Relaxed structures: ScInS3

Films of ScInS3 with (010) faces were cut to different thicknesses. Each has the bulk's composition, and bare surfaces. Indices refer to the conventional cell of the ordered crystal (Cm). The in-plane lattice was held at the bulk's, and all atoms relaxed.

ScInS3 (Cm), relaxed in PBE (GPAW):
{"group": "Cm", "cell": {"a": 13.668, "b": 3.799, "c": 8.991, "beta": 106.35}, "sites": [["In", "2a", 0.1512, 0.5, 0.3636], ["In", "2a", 0.3581, 0.5, 0.1736], ["S", "2a", 0.026, 0.5, 0.8042], ["S", "2a", 0.1382, 0, 0.542], ["S", "2a", 0.2157, 0, 0.1352], ["S", "2a", 0.2932, 0.5, 0.8426], ["S", "2a", 0.3473, 0.5, 0.4722], ["S", "2a", 0.4821, 0, 0.1664], ["Sc", "2a", 0.1464, 0, 0.8348], ["Sc", "2a", 0.3417, 0, 0.6654]]}

The (010) surface of ScInS3 (Cm), 3.8 Å film, relaxed in PBE (GPAW):
20
Lattice="8.9889 0.0009 0 -3.8504 13.1171 0 0 0 14.9018" pbc="T T F"
S 2.892 13.116 5.899
S 6.84 4.205 6.216
S 2.793 8.914 6.221
S 2.426 4.141 6.323
S -1.782 8.977 6.33
S -1.603 13.116 6.277
In 6.898 1.929 7.337
In 2.734 11.19 7.343
Sc 0.123 4.581 7.357
Sc 0.521 8.537 7.362
Sc 2.446 1.979 7.539
Sc -1.802 11.14 7.545
In 4.659 4.632 7.559
In 4.973 8.488 7.565
S 0.144 2.418 8.572
S 0.323 6.557 8.624
S 0.5 10.7 8.579
S 4.718 2.356 8.68
S 4.915 10.763 8.686
S 4.817 6.558 9.003

The (010) surface of ScInS3 (Cm), 5.7 Å film, relaxed in PBE (GPAW):
30
Lattice="8.9889 0.0009 0 -3.8504 13.1171 0 0 0 16.8035" pbc="T T F"
S 3.092 9.45 5.057
S 5.981 0.415 5.559
S 2.76 3.799 6.031
Sc 3.819 1.287 6.221
S 7.085 5.004 6.44
In 2.17 11.281 6.419
S -1.436 12.588 6.524
S -1.72 8.771 6.638
In 4.839 8.984 6.631
Sc 0.446 4.326 6.726
S 4.734 2.294 8.402
S 0.179 2.512 8.402
In 6.865 3.461 8.402
In 3.375 4.634 8.402
S 0.899 6.078 8.402
Sc -1.736 6.944 8.402
S 4.605 6.89 8.402
S 0.988 10.341 8.402
S 4.667 10.844 8.402
Sc -1.573 10.963 8.402
Sc 0.446 4.326 10.077
S -1.72 8.771 10.166
In 4.839 8.984 10.173
S -1.436 12.588 10.279
S 7.085 5.004 10.364
In 2.17 11.281 10.385
Sc 3.819 1.287 10.583
S 2.76 3.799 10.772
S 5.981 0.415 11.244
S 3.092 9.45 11.746

The (010) surface of ScInS3 (Cm), 7.6 Å film, relaxed in PBE (GPAW):
40
Lattice="8.9889 0.0009 0 -3.8504 13.1171 0 0 0 18.7053" pbc="T T F"
S 6.742 0 5.508
S 2.247 0 5.848
S 6.473 4.247 6.265
S 3.161 8.873 6.266
S 1.825 4.158 6.544
S -1.181 8.959 6.545
In 6.522 1.844 7.042
In 3.111 11.276 7.044
Sc 2.032 1.733 7.436
Sc -1.388 11.384 7.436
In 4.117 4.613 7.532
In 5.517 8.505 7.533
Sc -0.481 4.544 7.767
Sc 1.126 8.574 7.767
S -0.276 2.154 8.355
S 4.379 2.26 8.44
S 5.254 10.859 8.441
S 0.92 10.963 8.355
S 4.814 6.559 8.815
S 0.322 6.559 9.105
S 2.247 0 9.6
S 6.739 0.001 9.89
S 7.179 4.3 10.264
S 2.454 8.819 10.265
S 2.845 4.404 10.35
S -2.201 8.713 10.351
Sc 3.051 2.015 10.938
Sc -2.406 11.102 10.939
In 7.442 1.946 11.172
In 2.191 11.172 11.173
Sc 0.537 4.826 11.27
Sc 0.107 8.291 11.269
In 5.036 4.717 11.661
In 4.597 8.402 11.663
S 0.744 2.401 12.16
S -0.1 10.716 12.161
S 5.086 2.314 12.44
S 4.548 10.805 12.44
S 0.322 6.559 12.858
S 4.816 6.559 13.198
